Relaxed structures: PtCuNi

One point defect at a time was put into PtCuNi: Ni vacancy; Cu vacancy; Pt vacancy. The perfect cell has 24 atoms. Its lattice was held, and the atoms relaxed.

A neutral Ni vacancy in PtCuNi (F-43m), 24-atom cell, spin-polarized, relaxed in PBEsol (Quantum ESPRESSO):
{"group": "F-43m", "cell": {"a": 11.086}, "sites": [["Cu", "16e", 0.1168, 0.1168, 0.1168], ["Cu", "16e", 0.1276, 0.1276, 0.6276], ["Ni", "4b", 0, 0, 0.5], ["Ni", "24g", 0.0069, 0.25, 0.25], ["Pt", "4c", 0.25, 0.25, 0.25], ["Pt", "4d", 0.25, 0.25, 0.75], ["Pt", "24f", 0, 0, 0.257]]}

A neutral Cu vacancy in PtCuNi (F-43m), 24-atom cell, spin-polarized, relaxed in PBEsol (Quantum ESPRESSO):
{"group": "F-43m", "cell": {"a": 11.086}, "sites": [["Cu", "4d", 0.25, 0.25, 0.75], ["Cu", "24f", 0, 0, 0.2726], ["Ni", "16e", 0.1148, 0.1148, 0.1148], ["Ni", "16e", 0.1323, 0.1323, 0.6323], ["Pt", "16e", 0.1207, 0.1207, 0.8793], ["Pt", "16e", 0.1595, 0.1595, 0.3405]]}

A neutral Pt vacancy in PtCuNi (F-43m), 24-atom cell, spin-polarized, relaxed in PBEsol (Quantum ESPRESSO):
{"group": "F-43m", "cell": {"a": 11.086}, "sites": [["Cu", "16e", 0.0849, 0.0849, 0.4151], ["Cu", "16e", 0.1309, 0.1309, 0.8691], ["Ni", "4c", 0.25, 0.25, 0.25], ["Ni", "4d", 0.25, 0.25, 0.75], ["Ni", "24f", 0, 0, 0.235], ["Pt", "4a", 0, 0, 0], ["Pt", "24g", 0.0234, 0.25, 0.25]]}
